Relaxed structures: Ga4NP2As

In Ga4NP2As, every As atom was replaced by Sb or Bi. Each began in the structure of Ga4NP2As, and the atoms and the lattice relaxed within its symmetry.

Ga4NP2As (R3m), relaxed in rMS-RPBEl (VASP):
{"group": "R3m", "cell": {"a": 3.774, "c": 37.007}, "sites": [["As", "3a", 0, 0, 0.5669], ["Ga", "3a", 0, 0, 0.2607], ["Ga", "3a", 0, 0, 0.5005], ["Ga", "3a", 0, 0, 0.7465], ["Ga", "3a", 0, 0, 0.9935], ["N", "3a", 0, 0, 0.3133], ["P", "3a", 0, 0, 0.0578], ["P", "3a", 0, 0, 0.8109]]}

Ga4NP2As (R3m), relaxed in r2SCAN+SOC (our DFT code):
{"group": "R3m", "cell": {"a": 3.744, "c": 36.702}, "sites": [["As", "3a", 0, 0, 0.5667], ["Ga", "3a", 0, 0, 0.26], ["Ga", "3a", 0, 0, 0.5005], ["Ga", "3a", 0, 0, 0.7471], ["Ga", "3a", 0, 0, 0.9937], ["N", "3a", 0, 0, 0.313], ["P", "3a", 0, 0, 0.0578], ["P", "3a", 0, 0, 0.8111]]}

Ga4NP2As (R3m), relaxed in HSE06 (our DFT code):
{"group": "R3m", "cell": {"a": 3.749, "c": 36.766}, "sites": [["As", "3a", 0, 0, 0.5668], ["Ga", "3a", 0, 0, 0.26], ["Ga", "3a", 0, 0, 0.5006], ["Ga", "3a", 0, 0, 0.7471], ["Ga", "3a", 0, 0, 0.9936], ["N", "3a", 0, 0, 0.313], ["P", "3a", 0, 0, 0.0577], ["P", "3a", 0, 0, 0.8111]]}

Ga4NP2Sb (R3m), relaxed in PBEsol (our DFT code):
{"group": "R3m", "cell": {"a": 3.791, "c": 38.035}, "sites": [["Ga", "3a", 0, 0, 0.0046], ["Ga", "3a", 0, 0, 0.2545], ["Ga", "3a", 0, 0, 0.5045], ["Ga", "3a", 0, 0, 0.7336], ["N", "3a", 0, 0, 0.6834], ["P", "3a", 0, 0, 0.1922], ["P", "3a", 0, 0, 0.942], ["Sb", "3a", 0, 0, 0.4351]]}

Ga4NP2Sb (R3m), relaxed in HSE06 (our DFT code):
{"group": "R3m", "cell": {"a": 3.815, "c": 37.988}, "sites": [["Ga", "3a", 0, 0, 0.2655], ["Ga", "3a", 0, 0, 0.4959], ["Ga", "3a", 0, 0, 0.7456], ["Ga", "3a", 0, 0, 0.9954], ["N", "3a", 0, 0, 0.316], ["P", "3a", 0, 0, 0.058], ["P", "3a", 0, 0, 0.8081], ["Sb", "3a", 0, 0, 0.5654]]}

Ga4NP2Sb (R3m), relaxed in LDA (CP2K):
{"group": "R3m", "cell": {"a": 3.771, "c": 37.704}, "sites": [["Ga", "3a", 0, 0, 0.2659], ["Ga", "3a", 0, 0, 0.4956], ["Ga", "3a", 0, 0, 0.7455], ["Ga", "3a", 0, 0, 0.9954], ["N", "3a", 0, 0, 0.3165], ["P", "3a", 0, 0, 0.058], ["P", "3a", 0, 0, 0.8079], ["Sb", "3a", 0, 0, 0.5651]]}

Ga4NP2Bi (R3m), relaxed in PBEsol (our DFT code):
{"group": "R3m", "cell": {"a": 3.796, "c": 38.926}, "sites": [["Bi", "3a", 0, 0, 0.4361], ["Ga", "3a", 0, 0, 0.0035], ["Ga", "3a", 0, 0, 0.2553], ["Ga", "3a", 0, 0, 0.5071], ["Ga", "3a", 0, 0, 0.7303], ["N", "3a", 0, 0, 0.6816], ["P", "3a", 0, 0, 0.1939], ["P", "3a", 0, 0, 0.9421]]}

Ga4NP2Bi (R3m), relaxed in rMS-RPBEl (VASP):
{"group": "R3m", "cell": {"a": 3.846, "c": 39.146}, "sites": [["Bi", "3a", 0, 0, 0.5643], ["Ga", "3a", 0, 0, 0.2691], ["Ga", "3a", 0, 0, 0.4935], ["Ga", "3a", 0, 0, 0.7446], ["Ga", "3a", 0, 0, 0.9962], ["N", "3a", 0, 0, 0.3178], ["P", "3a", 0, 0, 0.058], ["P", "3a", 0, 0, 0.8065]]}

Ga4NP2Bi (R3m), relaxed in r2SCAN+SOC (our DFT code):
{"group": "R3m", "cell": {"a": 3.826, "c": 38.702}, "sites": [["Bi", "3a", 0, 0, 0.4355], ["Ga", "3a", 0, 0, 0.0037], ["Ga", "3a", 0, 0, 0.2552], ["Ga", "3a", 0, 0, 0.5067], ["Ga", "3a", 0, 0, 0.7313], ["N", "3a", 0, 0, 0.6822], ["P", "3a", 0, 0, 0.1935], ["P", "3a", 0, 0, 0.9419]]}

Ga4NP2Bi (R3m), relaxed in HSE06 (our DFT code):
{"group": "R3m", "cell": {"a": 3.829, "c": 38.728}, "sites": [["Bi", "3a", 0, 0, 0.5646], ["Ga", "3a", 0, 0, 0.2686], ["Ga", "3a", 0, 0, 0.4936], ["Ga", "3a", 0, 0, 0.7448], ["Ga", "3a", 0, 0, 0.9961], ["N", "3a", 0, 0, 0.3176], ["P", "3a", 0, 0, 0.058], ["P", "3a", 0, 0, 0.8067]]}

Ga4NP2Bi (R3m), relaxed in LDA (CP2K):
{"group": "R3m", "cell": {"a": 3.781, "c": 38.424}, "sites": [["Bi", "3a", 0, 0, 0.5644], ["Ga", "3a", 0, 0, 0.2687], ["Ga", "3a", 0, 0, 0.4933], ["Ga", "3a", 0, 0, 0.7448], ["Ga", "3a", 0, 0, 0.9963], ["N", "3a", 0, 0, 0.318], ["P", "3a", 0, 0, 0.058], ["P", "3a", 0, 0, 0.8065]]}

Ga4NP2Sb (R3m), held on the lattice of Ga4NP2As, relaxed in r2SCAN (our DFT code):
{"group": "R3m", "cell": {"a": 3.744, "c": 36.693}, "sites": [["Ga", "3a", 0, 0, 0.0048], ["Ga", "3a", 0, 0, 0.2548], ["Ga", "3a", 0, 0, 0.5046], ["Ga", "3a", 0, 0, 0.7343], ["N", "3a", 0, 0, 0.6828], ["P", "3a", 0, 0, 0.1919], ["P", "3a", 0, 0, 0.9419], ["Sb", "3a", 0, 0, 0.435]]}

Ga4NP2Sb (R3m), held on the lattice of Ga4NP2As, relaxed in PBEsol (our DFT code):
{"group": "R3m", "cell": {"a": 3.733, "c": 36.716}, "sites": [["Ga", "3a", 0, 0, 0.0049], ["Ga", "3a", 0, 0, 0.2549], ["Ga", "3a", 0, 0, 0.5048], ["Ga", "3a", 0, 0, 0.7337], ["N", "3a", 0, 0, 0.6824], ["P", "3a", 0, 0, 0.1921], ["P", "3a", 0, 0, 0.942], ["Sb", "3a", 0, 0, 0.4353]]}

Ga4NP2Sb (R3m), held on the lattice of Ga4NP2As, relaxed in HSE06 (our DFT code):
{"group": "R3m", "cell": {"a": 3.749, "c": 36.77}, "sites": [["Ga", "3a", 0, 0, 0.2654], ["Ga", "3a", 0, 0, 0.4957], ["Ga", "3a", 0, 0, 0.7453], ["Ga", "3a", 0, 0, 0.9952], ["N", "3a", 0, 0, 0.317], ["P", "3a", 0, 0, 0.058], ["P", "3a", 0, 0, 0.8082], ["Sb", "3a", 0, 0, 0.5652]]}

Ga4NP2Sb (R3m), held on the lattice of Ga4NP2As, relaxed in LDA (CP2K):
{"group": "R3m", "cell": {"a": 3.71, "c": 36.488}, "sites": [["Ga", "3a", 0, 0, 0.2658], ["Ga", "3a", 0, 0, 0.4954], ["Ga", "3a", 0, 0, 0.7452], ["Ga", "3a", 0, 0, 0.9952], ["N", "3a", 0, 0, 0.3175], ["P", "3a", 0, 0, 0.0581], ["P", "3a", 0, 0, 0.808], ["Sb", "3a", 0, 0, 0.5649]]}
